Relaxed structures: Sc4AlN5

One point defect at a time was put into Sc4AlN5: Sc vacancy (site 1 of 2); N interstitial. The perfect cell has 30 atoms. Its lattice was held, and the atoms relaxed.

A neutral Sc vacancy (site 1 of 2) in Sc4AlN5 (C2/m), 30-atom cell, spin-polarized, relaxed in PBEsol (VASP):
29
Lattice="5.1517 -4.6661 0.0138 5.1517 4.6661 0.0138 -3.729 0 6.643" pbc="T T T"
N 3.803 -1.578 0.635
N 3.803 1.578 0.635
N 9.049 0 0.713
Sc 7.517 -1.518 1.265
Sc 2.345 0 1.286
Sc 7.517 1.518 1.265
N 0.946 -1.554 1.976
N 6.088 0 1.96
N 0.946 1.554 1.976
Sc 4.714 -1.545 2.687
Sc -0.433 0 2.676
Sc 4.714 1.545 2.687
N 3.252 0 3.203
N 3.307 -3.102 3.352
N 3.307 3.102 3.352
Sc 1.94 -1.52 4.041
Sc 1.94 1.52 4.041
Sc 6.973 0 4.065
N 5.706 -1.627 4.696
N 0.501 0 4.732
N 5.706 1.627 4.696
Sc -0.931 -1.616 5.342
Sc -0.931 1.616 5.342
N -2.422 0 6.008
N 2.627 -1.643 6.098
N 2.627 1.643 6.098
Al 1.356 -3.158 6.608
Al 1.476 0 6.63
Al 1.356 3.158 6.608

A neutral N interstitial in Sc4AlN5 (C2/m), 30-atom cell, relaxed in PBEsol (VASP):
31
Lattice="5.1517 -4.6661 0.0138 5.1517 4.6661 0.0138 -3.729 0 6.643" pbc="T T T"
Al 5.062 3.111 0.359
N 3.735 -1.555 0.543
N 8.923 -0.012 0.664
N 3.771 1.567 0.651
Sc 7.415 -1.555 1.307
Sc 2.283 0.031 1.29
Sc 7.434 1.525 1.304
N 5.998 0.002 1.888
N 0.847 1.553 1.874
N 0.875 -1.555 1.982
Sc 4.566 -1.555 2.493
Sc -0.532 0.026 2.659
Sc 4.619 1.53 2.673
N 3.191 -3.12 3.291
N 3.191 0.01 3.291
N 3.222 3.111 3.274
Sc 1.815 1.543 3.95
Sc 1.786 -1.555 4.002
Sc 6.966 0.012 3.963
N 5.305 -1.555 4.359
N 0.417 0.02 4.692
N 5.569 1.535 4.706
N 1.122 3.111 5.214
Sc -1.054 -1.555 5.33
Sc 4.116 0.019 5.336
Sc -1.036 1.536 5.322
N 2.669 -1.555 6.001
N -2.397 0.099 6.019
N 2.755 1.456 6.033
Al 1.366 -3.117 6.615
Al 1.366 0.006 6.615
